Relaxed structures: Na2Li2TiS2O2

Hydrostatic pressure was applied to Na2Li2TiS2O2. The atoms and the lattice relaxed at each pressure.

Na2Li2TiS2O2 (C2/m), unstable to distortion according to a learned potential, relaxed in r2SCAN (VASP):
{"group": "C2/m", "cell": {"a": 11.7, "b": 3.262, "c": 8.093, "beta": 126.6}, "sites": [["Li", "4i", 0.1985, 0.5, 0.347], ["Na", "4i", 0.1559, 0.5, 0.7827], ["O", "4i", 0.1345, 0.5, 0.0746], ["S", "4i", 0.0659, 0, 0.3484], ["Ti", "2a", 0, 0, 0]]}

Na2Li2TiS2O2 (C2/m), at 4 GPa, relaxed in r2SCAN (VASP):
{"group": "C2/m", "cell": {"a": 11.46, "b": 3.219, "c": 7.798, "beta": 125.82}, "sites": [["Li", "4i", 0.1974, 0.5, 0.3481], ["Na", "4i", 0.1575, 0.5, 0.7788], ["O", "4i", 0.1353, 0.5, 0.0716], ["S", "4i", 0.0668, 0, 0.3573], ["Ti", "2a", 0, 0, 0]]}

Na2Li2TiS2O2 (C2/m), at 4 GPa, relaxed in PBEsol (VASP):
{"group": "C2/m", "cell": {"a": 11.506, "b": 3.19, "c": 7.721, "beta": 125.71}, "sites": [["Li", "4i", 0.1965, 0.5, 0.3467], ["Na", "4i", 0.1562, 0.5, 0.7737], ["O", "4i", 0.133, 0.5, 0.0682], ["S", "4i", 0.0684, 0, 0.3615], ["Ti", "2a", 0, 0, 0]]}

Na2Li2TiS2O2 (C2/m), at 8 GPa, relaxed in r2SCAN (VASP):
{"group": "C2/m", "cell": {"a": 11.264, "b": 3.181, "c": 7.615, "beta": 125.38}, "sites": [["Li", "4i", 0.1971, 0.5, 0.3488], ["Na", "4i", 0.1588, 0.5, 0.7764], ["O", "4i", 0.1365, 0.5, 0.0702], ["S", "4i", 0.0672, 0, 0.3622], ["Ti", "2a", 0, 0, 0]]}

Na2Li2TiS2O2 (C2/m), at 8 GPa, relaxed in PBEsol (VASP):
{"group": "C2/m", "cell": {"a": 11.301, "b": 3.153, "c": 7.545, "beta": 125.3}, "sites": [["Li", "4i", 0.1963, 0.5, 0.3473], ["Na", "4i", 0.158, 0.5, 0.7728], ["O", "4i", 0.1345, 0.5, 0.0669], ["S", "4i", 0.0686, 0, 0.3662], ["Ti", "2a", 0, 0, 0]]}

Na2Li2TiS2O2 (C2/m), at 12 GPa, relaxed in r2SCAN (VASP):
{"group": "C2/m", "cell": {"a": 11.111, "b": 3.152, "c": 7.464, "beta": 125.07}, "sites": [["Li", "4i", 0.1963, 0.5, 0.3491], ["Na", "4i", 0.1592, 0.5, 0.7736], ["O", "4i", 0.1374, 0.5, 0.0689], ["S", "4i", 0.0676, 0, 0.3664], ["Ti", "2a", 0, 0, 0]]}

Na2Li2TiS2O2 (C2/m), at 12 GPa, relaxed in PBEsol (VASP):
{"group": "C2/m", "cell": {"a": 11.132, "b": 3.12, "c": 7.414, "beta": 125.02}, "sites": [["Li", "4i", 0.1963, 0.5, 0.3477], ["Na", "4i", 0.1593, 0.5, 0.7724], ["O", "4i", 0.1359, 0.5, 0.0661], ["S", "4i", 0.0686, 0, 0.3693], ["Ti", "2a", 0, 0, 0]]}

Na2Li2TiS2O2 (C2/m), at 16 GPa, relaxed in r2SCAN (VASP):
{"group": "C2/m", "cell": {"a": 10.963, "b": 3.123, "c": 7.358, "beta": 124.86}, "sites": [["Li", "4i", 0.1963, 0.5, 0.3489], ["Na", "4i", 0.1605, 0.5, 0.7733], ["O", "4i", 0.1386, 0.5, 0.0681], ["S", "4i", 0.0679, 0, 0.3687], ["Ti", "2a", 0, 0, 0]]}

Na2Li2TiS2O2 (C2/m), at 16 GPa, relaxed in PBEsol (VASP):
{"group": "C2/m", "cell": {"a": 10.989, "b": 3.091, "c": 7.308, "beta": 124.81}, "sites": [["Li", "4i", 0.1962, 0.5, 0.348], ["Na", "4i", 0.1603, 0.5, 0.7718], ["O", "4i", 0.1371, 0.5, 0.0655], ["S", "4i", 0.0687, 0, 0.3718], ["Ti", "2a", 0, 0, 0]]}
